Computed properties of TiRu3 (P63/mmc)

This crystal was built from TiRh3 (P63/mmc) by replacing Rh by Ru.

Structure relaxed by r2SCAN in our DFT code. Relaxed separately: PBEsol (our DFT code).

Computing times, on virtual CPUs of a shared AMD EPYC server
Method | k-points | One run
r2SCAN (our DFT code) | 8×8×8 | 28 s on 1 CPU
PBEsol (our DFT code) | 8×8×8 | 24 s on 1 CPU
MS0 (VASP) | 8×8×8 | not given
r2SCAN+SOC (our DFT code) | 8×8×8 | 86 s on 1 CPU
HSE06 (our DFT code) | 7×7×7 | 41 s on 6 CPUs
One run is the wall time to compute the 8-atom cell from scratch, at fixed geometry with those k-points, plus any analysis of its bands, orbitals and charges, which differs between methods.

The resistivity is only the part that phonons cause in a perfect, ordered crystal, by the Boltzmann equation with harmonic phonons and no thermal expansion. In tests, half of 74 compounds measured 1.1 to 2 times r2SCAN's value, or 1.2 to 2.1 times PBEsol's, in part from their defects. A quarter measured more, carbides often several times as much, and a few about a third less than was computed. With a mean free path under about 3 nm a real metal's resistivity begins to saturate. That is left out, and may be why PBEsol puts titanium's and vanadium's about 25% high. Vanadium's is 60% high in r2SCAN, which makes its coupling too strong. The mean over directions is the inverse of the mean conductivity, and is near a polycrystal's value.

The crystal is hexagonal (P63/mmc). Its primitive cell in fractional coordinates:
a, b, c = 5.493, 5.493, 4.282 Å; α, β, γ = 90°, 90°, 120°
Ti 0.3333 0.6667 0.25
Ti 0.6667 0.3333 0.75
Ru 0.8319 0.6638 0.25
Ru 0.1681 0.3362 0.75
Ru 0.1681 0.8319 0.75
Ru 0.8319 0.1681 0.25
Ru 0.3362 0.1681 0.25
Ru 0.6638 0.8319 0.75

Formation energy (eV/atom): r2SCAN gives −0.225, PBEsol gives −0.203
Volume per atom (Å³): r2SCAN gives 13.99, PBEsol gives 13.77
Resistivity from phonons at 300 K (mean over directions), in μΩ cm: PBEsol gives 38.7
Bulk modulus (GPa): PBEsol gives 275

It has no band gap in r2SCAN, and the states at the Fermi level are mainly Ru d. It has none in HSE06 either.

At 0 K, r2SCAN finds no imaginary vibration in a supercell of 216 atoms.